Relaxed structures: HfPd2Se6

Biaxial strain was applied to HfPd2Se6 in the (010) plane. Positive strain is tensile. Indices refer to the conventional cell of the ordered crystal (C2/m). On the hexagonal axes of the simpler crystal in which Pd and Hf aren't told apart, (010) is of the type {11-20}. The atoms and the rest of the lattice relaxed, so that the only stress is the imposed one.

HfPd2Se6 (C2/m), -2% biaxial strain in the (010) plane, relaxed in r2SCAN+rVV10:
{"group": "C2/m", "cell": {"a": 11.978, "b": 3.739, "c": 10.133, "beta": 117.05}, "sites": [["Hf", "2a", 0, 0, 0], ["Pd", "4i", 0.164, 0.5, 0.3313], ["Se", "4i", 0.0047, 0, 0.2653], ["Se", "4i", 0.1761, 0.5, 0.0868], ["Se", "4i", 0.1793, 0.5, 0.5825]]}

HfPd2Se6 (C2/m), -2% biaxial strain in the (010) plane, relaxed in rVV10:
{"group": "C2/m", "cell": {"a": 11.854, "b": 3.822, "c": 10.298, "beta": 116.62}, "sites": [["Hf", "2a", 0, 0, 0], ["Pd", "4i", 0.164, 0.5, 0.3307], ["Se", "4i", 0.0002, 0, 0.7378], ["Se", "4i", 0.1748, 0.5, 0.5807], ["Se", "4i", 0.1789, 0.5, 0.0873]]}

HfPd2Se6 (C2/m), -1% biaxial strain in the (010) plane, relaxed in r2SCAN+rVV10:
{"group": "C2/m", "cell": {"a": 12.101, "b": 3.723, "c": 10.236, "beta": 117.05}, "sites": [["Hf", "2a", 0, 0, 0], ["Pd", "4i", 0.1644, 0.5, 0.3317], ["Se", "4i", 0.0057, 0, 0.2638], ["Se", "4i", 0.1754, 0.5, 0.0882], ["Se", "4i", 0.1798, 0.5, 0.581]]}

HfPd2Se6 (C2/m), -1% biaxial strain in the (010) plane, relaxed in rVV10:
{"group": "C2/m", "cell": {"a": 11.975, "b": 3.803, "c": 10.404, "beta": 116.62}, "sites": [["Hf", "2a", 0, 0, 0], ["Pd", "4i", 0.1643, 0.5, 0.331], ["Se", "4i", 0.0006, 0, 0.2606], ["Se", "4i", 0.1753, 0.5, 0.5792], ["Se", "4i", 0.1782, 0.5, 0.0887]]}

HfPd2Se6 (C2/m), +1% biaxial strain in the (010) plane, relaxed in r2SCAN+rVV10:
{"group": "C2/m", "cell": {"a": 12.345, "b": 3.697, "c": 10.443, "beta": 117.05}, "sites": [["Hf", "2a", 0, 0, 0], ["Pd", "4i", 0.1651, 0.5, 0.3325], ["Se", "4i", 0.0079, 0, 0.261], ["Se", "4i", 0.1736, 0.5, 0.091], ["Se", "4i", 0.181, 0.5, 0.5782]]}

HfPd2Se6 (C2/m), +1% biaxial strain in the (010) plane, relaxed in rVV10:
{"group": "C2/m", "cell": {"a": 12.216, "b": 3.768, "c": 10.614, "beta": 116.62}, "sites": [["Hf", "2a", 0, 0, 0], ["Pd", "4i", 0.1649, 0.5, 0.3318], ["Se", "4i", 0.0025, 0, 0.2577], ["Se", "4i", 0.1766, 0.5, 0.5766], ["Se", "4i", 0.1767, 0.5, 0.0914]]}

HfPd2Se6 (C2/m), +2% biaxial strain in the (010) plane, relaxed in r2SCAN+rVV10:
{"group": "C2/m", "cell": {"a": 12.467, "b": 3.686, "c": 10.546, "beta": 117.05}, "sites": [["Hf", "2a", 0, 0, 0], ["Pd", "4i", 0.1655, 0.5, 0.3328], ["Se", "4i", 0.009, 0, 0.2598], ["Se", "4i", 0.1726, 0.5, 0.0923], ["Se", "4i", 0.1816, 0.5, 0.5769]]}

HfPd2Se6 (C2/m), +2% biaxial strain in the (010) plane, relaxed in rVV10:
{"group": "C2/m", "cell": {"a": 12.337, "b": 3.753, "c": 10.719, "beta": 116.62}, "sites": [["Hf", "2a", 0, 0, 0], ["Pd", "4i", 0.1652, 0.5, 0.3321], ["Se", "4i", 0.0035, 0, 0.2563], ["Se", "4i", 0.1758, 0.5, 0.0926], ["Se", "4i", 0.1772, 0.5, 0.5753]]}

HfPd2Se6 (C2/m), +2% biaxial strain in the (010) plane, other dimensions held, relaxed in r2SCAN+rVV10:
{"group": "C2/m", "cell": {"a": 12.467, "b": 3.709, "c": 10.546, "beta": 117.05}, "sites": [["Hf", "2a", 0, 0, 0], ["Pd", "4i", 0.1655, 0.5, 0.3329], ["Se", "4i", 0.0098, 0, 0.2602], ["Se", "4i", 0.172, 0.5, 0.092], ["Se", "4i", 0.1822, 0.5, 0.5773]]}

HfPd2Se6 (C2/m), +2% biaxial strain in the (010) plane, other dimensions held, relaxed in rVV10:
{"group": "C2/m", "cell": {"a": 12.337, "b": 3.784, "c": 10.719, "beta": 116.62}, "sites": [["Hf", "2a", 0, 0, 0], ["Pd", "4i", 0.1653, 0.5, 0.3322], ["Se", "4i", 0.0045, 0, 0.2569], ["Se", "4i", 0.1751, 0.5, 0.0922], ["Se", "4i", 0.1779, 0.5, 0.5758]]}
